Relaxed structures: Ni3Ag2CuSn2

Biaxial strain was applied to Ni3Ag2CuSn2 in the (001) plane. Positive strain is tensile. Indices refer to the conventional cell of the ordered crystal (Pmm2). On the tetragonal axes of the simpler crystal in which Cu and Ag aren't told apart, (001) is of the type {001}. The atoms and the rest of the lattice relaxed, so that the only stress is the imposed one.

Ni3Ag2CuSn2 (Pmm2), relaxed in r2SCAN (VASP):
{"group": "Pmm2", "cell": {"a": 4.172, "b": 4.228, "c": 6.701}, "sites": [["Ag", "1c", 0.5, 0, 0.0098], ["Ag", "1d", 0.5, 0.5, 0.7405], ["Cu", "1b", 0, 0.5, 0.4824], ["Ni", "1a", 0, 0, 0.2663], ["Ni", "1a", 0, 0, 0.7272], ["Ni", "1d", 0.5, 0.5, 0.2644], ["Sn", "1b", 0, 0.5, 0.0274], ["Sn", "1c", 0.5, 0, 0.482]]}

Ni3Ag2CuSn2 (Pmm2), relaxed in PBEsol (VASP):
{"group": "Pmm2", "cell": {"a": 4.14, "b": 4.191, "c": 6.672}, "sites": [["Ag", "1c", 0.5, 0, 0.0095], ["Ag", "1d", 0.5, 0.5, 0.7405], ["Cu", "1b", 0, 0.5, 0.4838], ["Ni", "1a", 0, 0, 0.2653], ["Ni", "1a", 0, 0, 0.7296], ["Ni", "1d", 0.5, 0.5, 0.2637], ["Sn", "1b", 0, 0.5, 0.0251], ["Sn", "1c", 0.5, 0, 0.4827]]}

Ni3Ag2CuSn2 (Pmm2), relaxed in LDA (SIESTA):
{"group": "Pmm2", "cell": {"a": 4.133, "b": 4.183, "c": 6.57}, "sites": [["Ag", "1c", 0.5, 0, 0.0094], ["Ag", "1d", 0.5, 0.5, 0.7402], ["Cu", "1b", 0, 0.5, 0.4833], ["Ni", "1a", 0, 0, 0.2656], ["Ni", "1a", 0, 0, 0.7297], ["Ni", "1d", 0.5, 0.5, 0.2644], ["Sn", "1b", 0, 0.5, 0.0247], ["Sn", "1c", 0.5, 0, 0.4827]]}

Ni3Ag2CuSn2 (Pmm2), +1% biaxial strain in the (001) plane, relaxed in r2SCAN (VASP):
{"group": "Pmm2", "cell": {"a": 4.214, "b": 4.27, "c": 6.587}, "sites": [["Ag", "1c", 0.5, 0, 0.0094], ["Ag", "1d", 0.5, 0.5, 0.74], ["Cu", "1b", 0, 0.5, 0.4828], ["Ni", "1a", 0, 0, 0.2666], ["Ni", "1a", 0, 0, 0.7275], ["Ni", "1d", 0.5, 0.5, 0.2646], ["Sn", "1b", 0, 0.5, 0.0273], ["Sn", "1c", 0.5, 0, 0.4818]]}

Ni3Ag2CuSn2 (Pmm2), +1% biaxial strain in the (001) plane, relaxed in PBEsol (VASP):
{"group": "Pmm2", "cell": {"a": 4.182, "b": 4.233, "c": 6.558}, "sites": [["Ag", "1c", 0.5, 0, 0.0092], ["Ag", "1d", 0.5, 0.5, 0.74], ["Cu", "1b", 0, 0.5, 0.4839], ["Ni", "1a", 0, 0, 0.2657], ["Ni", "1a", 0, 0, 0.7296], ["Ni", "1d", 0.5, 0.5, 0.2639], ["Sn", "1b", 0, 0.5, 0.0251], ["Sn", "1c", 0.5, 0, 0.4825]]}

Ni3Ag2CuSn2 (Pmm2), +1% biaxial strain in the (001) plane, relaxed in LDA (SIESTA):
{"group": "Pmm2", "cell": {"a": 4.175, "b": 4.225, "c": 6.457}, "sites": [["Ag", "1c", 0.5, 0, 0.0089], ["Ag", "1d", 0.5, 0.5, 0.7398], ["Cu", "1b", 0, 0.5, 0.4837], ["Ni", "1a", 0, 0, 0.2658], ["Ni", "1a", 0, 0, 0.7299], ["Ni", "1d", 0.5, 0.5, 0.2645], ["Sn", "1b", 0, 0.5, 0.0247], ["Sn", "1c", 0.5, 0, 0.4826]]}

Ni3Ag2CuSn2 (Pmm2), +2% biaxial strain in the (001) plane, relaxed in r2SCAN (VASP):
{"group": "Pmm2", "cell": {"a": 4.255, "b": 4.312, "c": 6.458}, "sites": [["Ag", "1c", 0.5, 0, 0.0087], ["Ag", "1d", 0.5, 0.5, 0.7396], ["Cu", "1b", 0, 0.5, 0.4835], ["Ni", "1a", 0, 0, 0.2667], ["Ni", "1a", 0, 0, 0.7283], ["Ni", "1d", 0.5, 0.5, 0.2643], ["Sn", "1b", 0, 0.5, 0.0273], ["Sn", "1c", 0.5, 0, 0.4816]]}

Ni3Ag2CuSn2 (Pmm2), +2% biaxial strain in the (001) plane, relaxed in PBEsol (VASP):
{"group": "Pmm2", "cell": {"a": 4.223, "b": 4.275, "c": 6.434}, "sites": [["Ag", "1c", 0.5, 0, 0.0088], ["Ag", "1d", 0.5, 0.5, 0.7398], ["Cu", "1b", 0, 0.5, 0.4842], ["Ni", "1a", 0, 0, 0.2658], ["Ni", "1a", 0, 0, 0.73], ["Ni", "1d", 0.5, 0.5, 0.2639], ["Sn", "1b", 0, 0.5, 0.0252], ["Sn", "1c", 0.5, 0, 0.4824]]}

Ni3Ag2CuSn2 (Pmm2), +2% biaxial strain in the (001) plane, relaxed in LDA (SIESTA):
{"group": "Pmm2", "cell": {"a": 4.216, "b": 4.267, "c": 6.333}, "sites": [["Ag", "1c", 0.5, 0, 0.0083], ["Ag", "1d", 0.5, 0.5, 0.7396], ["Cu", "1b", 0, 0.5, 0.4844], ["Ni", "1a", 0, 0, 0.2657], ["Ni", "1a", 0, 0, 0.7307], ["Ni", "1d", 0.5, 0.5, 0.2642], ["Sn", "1b", 0, 0.5, 0.0246], ["Sn", "1c", 0.5, 0, 0.4825]]}

Ni3Ag2CuSn2 (Pmm2), +3% biaxial strain in the (001) plane, relaxed in r2SCAN (VASP):
{"group": "Pmm2", "cell": {"a": 4.297, "b": 4.354, "c": 6.347}, "sites": [["Ag", "1c", 0.5, 0, 0.0081], ["Ag", "1d", 0.5, 0.5, 0.7395], ["Cu", "1b", 0, 0.5, 0.4839], ["Ni", "1a", 0, 0, 0.2667], ["Ni", "1a", 0, 0, 0.7286], ["Ni", "1d", 0.5, 0.5, 0.2643], ["Sn", "1b", 0, 0.5, 0.0272], ["Sn", "1c", 0.5, 0, 0.4816]]}

Ni3Ag2CuSn2 (Pmm2), +3% biaxial strain in the (001) plane, relaxed in PBEsol (VASP):
{"group": "Pmm2", "cell": {"a": 4.265, "b": 4.317, "c": 6.316}, "sites": [["Ag", "1c", 0.5, 0, 0.0082], ["Ag", "1d", 0.5, 0.5, 0.7396], ["Cu", "1b", 0, 0.5, 0.4846], ["Ni", "1a", 0, 0, 0.2658], ["Ni", "1a", 0, 0, 0.7305], ["Ni", "1d", 0.5, 0.5, 0.2636], ["Sn", "1b", 0, 0.5, 0.0252], ["Sn", "1c", 0.5, 0, 0.4824]]}

Ni3Ag2CuSn2 (Pmm2), +3% biaxial strain in the (001) plane, relaxed in LDA (SIESTA):
{"group": "Pmm2", "cell": {"a": 4.257, "b": 4.308, "c": 6.226}, "sites": [["Ag", "1c", 0.5, 0, 0.0077], ["Ag", "1d", 0.5, 0.5, 0.7395], ["Cu", "1b", 0, 0.5, 0.4852], ["Ni", "1a", 0, 0, 0.2657], ["Ni", "1a", 0, 0, 0.7313], ["Ni", "1d", 0.5, 0.5, 0.2638], ["Sn", "1b", 0, 0.5, 0.0244], ["Sn", "1c", 0.5, 0, 0.4825]]}

Ni3Ag2CuSn2 (Pmm2), +3% biaxial strain in the (001) plane, other dimensions held, relaxed in r2SCAN (VASP):
{"group": "Pmm2", "cell": {"a": 4.297, "b": 4.354, "c": 6.702}, "sites": [["Ag", "1c", 0.5, 0, 0.0102], ["Ag", "1d", 0.5, 0.5, 0.7411], ["Cu", "1b", 0, 0.5, 0.4814], ["Ni", "1a", 0, 0, 0.2702], ["Ni", "1a", 0, 0, 0.7183], ["Ni", "1d", 0.5, 0.5, 0.2657], ["Sn", "1b", 0, 0.5, 0.0322], ["Sn", "1c", 0.5, 0, 0.4809]]}

Ni3Ag2CuSn2 (Pmm2), +3% biaxial strain in the (001) plane, other dimensions held, relaxed in PBEsol (VASP):
{"group": "Pmm2", "cell": {"a": 4.265, "b": 4.317, "c": 6.672}, "sites": [["Ag", "1c", 0.5, 0, 0.0098], ["Ag", "1d", 0.5, 0.5, 0.7407], ["Cu", "1b", 0, 0.5, 0.4827], ["Ni", "1a", 0, 0, 0.2684], ["Ni", "1a", 0, 0, 0.7229], ["Ni", "1d", 0.5, 0.5, 0.265], ["Sn", "1b", 0, 0.5, 0.0288], ["Sn", "1c", 0.5, 0, 0.4816]]}

Ni3Ag2CuSn2 (Pmm2), +3% biaxial strain in the (001) plane, other dimensions held, relaxed in LDA (SIESTA):
{"group": "Pmm2", "cell": {"a": 4.257, "b": 4.308, "c": 6.571}, "sites": [["Ag", "1c", 0.5, 0, 0.0091], ["Ag", "1d", 0.5, 0.5, 0.7402], ["Cu", "1b", 0, 0.5, 0.4829], ["Ni", "1a", 0, 0, 0.2682], ["Ni", "1a", 0, 0, 0.7247], ["Ni", "1d", 0.5, 0.5, 0.2655], ["Sn", "1b", 0, 0.5, 0.0278], ["Sn", "1c", 0.5, 0, 0.4816]]}
